Relaxed structures: HfZrS2Se2

In HfZrS2Se2, every Hf atom was replaced by Ti or Sn. Each began in the structure of HfZrS2Se2, and the atoms and the lattice relaxed within its symmetry.

TiZrS2Se2 (P-3m1), held on the lattice of HfZrS2Se2, relaxed in PBE+D3(BJ) (VASP):
{"group": "P-3m1", "cell": {"a": 3.662, "c": 11.83}, "sites": [["S", "2d", "1/3", "2/3", 0.6105], ["Se", "2d", "1/3", "2/3", 0.1388], ["Ti", "1b", 0, 0, 0.5], ["Zr", "1a", 0, 0, 0]]}
